Relaxed structures: Nb2Ru

Films of Nb2Ru with (001) faces were cut to different thicknesses. Each has the bulk's composition, and bare surfaces. The in-plane lattice was held at the bulk's, and all atoms relaxed.

The (001) surface of Nb2Ru (I4/mmm), 4.8 Å film, relaxed in r2SCAN:
3
Lattice="3.2023 0 0 0 3.2023 0 0 0 16.1348" pbc="T T F"
Nb 0 0 6.738
Ru 1.601 1.601 8.067
Nb 0 0 9.396

The (001) surface of Nb2Ru (I4/mmm), 4.8 Å film, relaxed in PBEsol:
3
Lattice="3.1855 0 0 0 3.1855 0 0 0 16.1348" pbc="T T F"
Nb 0 0 6.732
Ru 1.593 1.593 8.067
Nb 0 0 9.403

The (001) surface of Nb2Ru (I4/mmm), 9.6 Å film, relaxed in r2SCAN:
6
Lattice="3.2023 0 0 0 3.2023 0 0 0 20.9192" pbc="T T F"
Nb 0 0 6.589
Ru 1.601 1.601 7.981
Nb 0 0 9.568
Nb 1.601 1.601 11.351
Ru 0 0 12.938
Nb 1.601 1.601 14.33

The (001) surface of Nb2Ru (I4/mmm), 9.6 Å film, relaxed in PBEsol:
6
Lattice="3.1855 0 0 0 3.1855 0 0 0 20.9192" pbc="T T F"
Nb 0 0 6.622
Ru 1.593 1.593 8.014
Nb 0 0 9.578
Nb 1.593 1.593 11.341
Ru 0 0 12.906
Nb 1.593 1.593 14.297

The (001) surface of Nb2Ru (I4/mmm), 14.4 Å film, relaxed in r2SCAN:
9
Lattice="3.2023 0 0 0 3.2023 0 0 0 25.7037" pbc="T T F"
Nb 0 0 6.543
Ru 1.601 1.601 7.963
Nb 0 0 9.534
Nb 1.601 1.601 11.284
Ru 0 0 12.852
Nb 1.601 1.601 14.419
Nb 0 0 16.17
Ru 1.601 1.601 17.741
Nb 0 0 19.161

The (001) surface of Nb2Ru (I4/mmm), 14.4 Å film, relaxed in PBEsol:
9
Lattice="3.1855 0 0 0 3.1855 0 0 0 25.7037" pbc="T T F"
Nb 0 0 6.607
Ru 1.593 1.593 8.015
Nb 0 0 9.571
Nb 1.593 1.593 11.302
Ru 0 0 12.852
Nb 1.593 1.593 14.401
Nb 0 0 16.133
Ru 1.593 1.593 17.688
Nb 0 0 19.096

The (001) surface of Nb2Ru (I4/mmm), 19.1 Å film, relaxed in r2SCAN:
12
Lattice="3.2023 0 0 0 3.2023 0 0 0 30.4881" pbc="T T F"
Nb 0 0 6.508
Ru 1.601 1.601 7.931
Nb 0 0 9.508
Nb 1.601 1.601 11.254
Ru 0 0 12.829
Nb 1.601 1.601 14.402
Nb 0 0 16.086
Ru 1.601 1.601 17.66
Nb 0 0 19.234
Nb 1.601 1.601 20.98
Ru 0 0 22.557
Nb 1.601 1.601 23.98

The (001) surface of Nb2Ru (I4/mmm), 19.1 Å film, relaxed in PBEsol:
12
Lattice="3.1855 0 0 0 3.1855 0 0 0 30.4881" pbc="T T F"
Nb 0 0 6.605
Ru 1.593 1.593 8.016
Nb 0 0 9.579
Nb 1.593 1.593 11.298
Ru 0 0 12.854
Nb 1.593 1.593 14.41
Nb 0 0 16.078
Ru 1.593 1.593 17.634
Nb 0 0 19.191
Nb 1.593 1.593 20.91
Ru 0 0 22.472
Nb 1.593 1.593 23.883
